Relaxed structures: SrGa2B2O7

In SrGa2B2O7, every Sr atom was replaced by Ca or Ba. Each began in the structure of SrGa2B2O7, and the atoms and the lattice relaxed within its symmetry.

SrGa2B2O7 (R32), relaxed in HSE06:
{"group": "R32", "cell": {"a": 4.939, "c": 25.024}, "sites": [["B", "6c", 0, 0, 0.2658], ["Ga", "6c", 0, 0, 0.4303], ["O", "3b", 0, 0, 0.5], ["O", "18f", 0.0387, 0.6278, 0.935], ["Sr", "3a", 0, 0, 0]]}

SrGa2B2O7 (R32), relaxed in PBEsol:
{"group": "R32", "cell": {"a": 4.936, "c": 24.904}, "sites": [["B", "6c", 0, 0, 0.2661], ["Ga", "6c", 0, 0, 0.4299], ["O", "3b", 0, 0, 0.5], ["O", "18f", 0.0345, 0.74, 0.2687], ["Sr", "3a", 0, 0, 0]]}

SrGa2B2O7 (R32), relaxed in r2SCAN+D4:
{"group": "R32", "cell": {"a": 4.931, "c": 24.89}, "sites": [["B", "6c", 0, 0, 0.2659], ["Ga", "6c", 0, 0, 0.4301], ["O", "3b", 0, 0, 0.5], ["O", "18f", 0.0374, 0.7426, 0.2685], ["Sr", "3a", 0, 0, 0]]}

CaGa2B2O7 (R32), relaxed in PBEsol:
{"group": "R32", "cell": {"a": 4.852, "c": 24.235}, "sites": [["B", "6c", 0, 0, 0.269], ["Ca", "3a", 0, 0, 0], ["Ga", "6c", 0, 0, 0.428], ["O", "3b", 0, 0, 0.5], ["O", "18f", 0.017, 0.7252, 0.271]]}

CaGa2B2O7 (R32), relaxed in r2SCAN:
{"group": "R32", "cell": {"a": 4.85, "c": 24.278}, "sites": [["B", "6c", 0, 0, 0.2688], ["Ca", "3a", 0, 0, 0], ["Ga", "6c", 0, 0, 0.4282], ["O", "3b", 0, 0, 0.5], ["O", "18f", 0.0199, 0.7276, 0.2708]]}

BaGa2B2O7 (R32), relaxed in r2SCAN+D4:
{"group": "R32", "cell": {"a": 5.025, "c": 25.619}, "sites": [["B", "6c", 0, 0, 0.263], ["Ba", "3a", 0, 0, 0], ["Ga", "6c", 0, 0, 0.432], ["O", "3b", 0, 0, 0.5], ["O", "18f", 0.0358, 0.6073, 0.9327]]}

BaGa2B2O7 (R32), held on the lattice of SrGa2B2O7, relaxed in HSE06:
{"group": "R32", "cell": {"a": 4.939, "c": 25.024}, "sites": [["B", "6c", 0, 0, 0.2631], ["Ba", "3a", 0, 0, 0], ["Ga", "6c", 0, 0, 0.4314], ["O", "3b", 0, 0, 0.5], ["O", "18f", 0.0374, 0.6176, 0.9328]]}

BaGa2B2O7 (R32), held on the lattice of SrGa2B2O7, relaxed in PBEsol:
{"group": "R32", "cell": {"a": 4.936, "c": 24.904}, "sites": [["B", "6c", 0, 0, 0.2633], ["Ba", "3a", 0, 0, 0], ["Ga", "6c", 0, 0, 0.431], ["O", "3b", 0, 0, 0.5], ["O", "18f", 0.0377, 0.6228, 0.933]]}

BaGa2B2O7 (R32), held on the lattice of SrGa2B2O7, relaxed in r2SCAN:
{"group": "R32", "cell": {"a": 4.939, "c": 24.949}, "sites": [["B", "6c", 0, 0, 0.2631], ["Ba", "3a", 0, 0, 0], ["Ga", "6c", 0, 0, 0.4312], ["O", "3b", 0, 0, 0.5], ["O", "18f", 0.0369, 0.6174, 0.9329]]}

BaGa2B2O7 (R32), held on the lattice of SrGa2B2O7, relaxed in r2SCAN+D4:
{"group": "R32", "cell": {"a": 4.931, "c": 24.89}, "sites": [["B", "6c", 0, 0, 0.2631], ["Ba", "3a", 0, 0, 0], ["Ga", "6c", 0, 0, 0.4311], ["O", "3b", 0, 0, 0.5], ["O", "18f", 0.037, 0.6183, 0.9329]]}
